Cs2KRbMg2Cd2Sb4 (Fmm2)

Cs2KRbMg2Cd2Sb4 was built from CsRbMg2Sb2 (P4mm) by making a 1 + 1 superlattice of Mg and Cd (100) planes, then replacing 50% of the Rb by K in an ordered pattern.

Our DFT code relaxed the cell in HSE06, with our DFT code's soft PAW datasets, plane waves to 420 eV, Gaussian smearing of 0.02 eV. A copy was also relaxed with r2SCAN (our DFT code) and the machine-learned potential MACE-MPA-0.

Computing times, on virtual CPUs of a shared AMD EPYC server
Method | k-points | One run
HSE06 (our DFT code) | 4×4×4 | 1.7 min on 6 CPUs
HSE06 (VASP) | 3×3×3 | not given
r2SCAN (our DFT code) | 4×4×4 | 2.1 min on 1 CPU
SCAN (VASP) | 4×4×4 | not given
DSH (VASP) | 2×2×2 | not given
MACE-MPA-0 | n/a | under 1 s on 1 CPU
One run is the wall time to compute the 12-atom cell from scratch, at fixed geometry with those k-points, plus any analysis of its bands, orbitals and charges, which differs between methods. One run of DSH (VASP) leaves out the run for its permittivity. Semilocal runs correct the energies, forces and stresses of HSE06 (VASP) for a coarse k-mesh, and a single run's time leaves them out.

Spin-orbit coupling is left out of the properties listed below, though the crystal holds Sb.

The crystal is orthorhombic (Fmm2). Its primitive cell in extended XYZ format, in Å:
12
Lattice="4.8785 0 -4.8835 4.8785 0 4.8835 -4.8785 -8.9584 0" pbc="T T T"
Cd 0.014 -5.767 -2.442
Cd -0.014 -5.767 2.442
Mg -2.439 -5.768 0.014
Mg 2.439 -5.768 -0.014
K 2.439 -2.969 2.442
Rb 2.439 -2.737 -2.442
Sb 0 -4.074 0
Sb 4.879 -4.074 0
Sb 2.439 -7.401 2.442
Sb 2.439 -7.435 -2.442
Cs 0 -0.022 0
Cs 4.879 -0.022 0

Property | Method and value
Band gap (eV) | HSE06 gives 0.83, r2SCAN gives 0.62
Formation energy (eV/atom) | HSE06 gives −0.583, r2SCAN gives −0.633, MACE-MPA-0 gives −0.493
Volume per atom (Å³) | HSE06 gives 35.57, r2SCAN gives 35.47, MACE-MPA-0 gives 36.35
Bulk modulus (GPa) | MACE-MPA-0 gives 19

In HSE06 the gap is indirect. Local-orbital LDA in the program CP2K disagrees on the band gap, giving 0.21 eV. BEEF-vdW typically makes a semiconductor's gap 0.9 eV too narrow. BEEF-vdW in the program VASP disagrees on the band gap, giving 0.27 eV.

At 0 K, BEEF-vdW in the program VASP finds no imaginary vibration at the zone centre.